Crystal record: ZrPtSb2Cl2 (P2/m)

This crystal was modelled from ZrPtAs2Cl2 (P2/m; itself made from PtSe2 by substitution) by replacing As by Sb.

Method
Structure relaxed by PBE in the program VASP. Relaxed separately: r2SCAN (VASP).

Computing times, on virtual CPUs of a shared server
Method | k-points | One run
PBE (VASP) | 6×9×7 | 3 min on 1 CPU
r2SCAN (VASP) | 6×9×7 | 5 min on 2 CPUs
One run is the wall time to compute the 6-atom cell from scratch, at fixed geometry with those k-points, plus any analysis of its bands, orbitals and charges, which differs between methods.

A machine-learned potential finds that this structure, once disturbed, distorts and gains at least 264 meV per atom. The density of states is a broadened average over interpolated bands, and can be 20% or more from the value at the Fermi level itself. The orbitals' densities at the program's own Fermi level add up to more than the PBE density of states. Two such values in three are over 10% too low, and some by half.

Structure
data_ZrPtSb2Cl2
_symmetry_space_group_name_H-M 'P2/m'
_symmetry_Int_Tables_number 10
_cell_length_a 6.362
_cell_length_b 3.972
_cell_length_c 6.895
_cell_angle_alpha 90
_cell_angle_beta 115.56
_cell_angle_gamma 90
loop_
_atom_site_label
_atom_site_fract_x
_atom_site_fract_y
_atom_site_fract_z
Cl1 0.775 0 0.2229
Sb1 0.3162 0.5 0.2881
Zr1 0 0 0
Pt1 0.5 0.5 0

Properties
Method | Formation energy (eV/atom) | Volume per atom (Å³) | Density of states at E_F (states/eV per atom)
PBE | −0.380 | 26.20 | 0.35
r2SCAN | n/a | 25.82 | 0.24

It has no band gap in PBE. The machine-learned potential MACE-MPA-0 has no result, as its cell changes shape by over a third as it relaxes.